Computed properties of Li2CdGeO4 (C2221)

The starting structure is that of LiAlO2 (P4_12_12), with Al replaced by equal parts of Cd and Ge in one ordered arrangement.

Method
The geometry is from PBE (VASP, 520 eV cutoff) under symmetry constraints. Single-point runs followed with the hybrid HSE06@PBE (GPAW). Values from the machine-learned potential MACE-MPA-0+D3(BJ) follow a separate relaxation.

Computing times, on virtual CPUs of a shared server
Method | k-points | One run
PBE (VASP) | 4×4×4 | not given
revTPSS (VASP) | 4×4×4 | not given
HSE06@PBE (GPAW) | 3×3×2 | 2.1 min on 4 CPUs
MACE-MPA-0+D3(BJ) | n/a | 1.2 s on 1 CPU
One run is the wall time to compute the 16-atom cell from scratch, at fixed geometry with those k-points, plus any analysis of its bands, orbitals and charges, which differs between methods.

Structure
The crystal is orthorhombic (C2221). Its primitive cell in POSCAR format:
Li2CdGeO4
1.0
3.844 -4.1017 0
3.844 4.1017 0
0 0 6.5322
Li O Ge Cd
4 8 2 2
Direct
0.6776 0.6776 0
0.809 0.191 0.25
0.3224 0.3224 0.5
0.191 0.809 0.75
0.6442 0.3104 0.0186
0.1784 0.2201 0.2258
0.7799 0.8216 0.2742
0.8216 0.7799 0.7258
0.2201 0.1784 0.7742
0.3104 0.6442 0.9814
0.6896 0.3558 0.4814
0.3558 0.6896 0.5186
0.6713 0.6713 0.5
0.3287 0.3287 0
0.1779 0.8221 0.25
0.8221 0.1779 0.75

Stability
At 0 K, MACE-MPA-0+D3(BJ) finds no imaginary vibration at the zone centre.

Properties
Property | Method and value
Band gap (eV) | PBE gives 2.45, HSE06@PBE gives 3.96
Formation energy (eV/atom) | PBE gives −1.758, MACE-MPA-0+D3(BJ) gives −1.928
Volume per atom (Å³) | PBE gives 12.87, MACE-MPA-0+D3(BJ) gives 12.54
Bulk modulus (GPa) | MACE-MPA-0+D3(BJ) gives 79

In PBE the gap is nearly direct; the valence edge is mainly O p.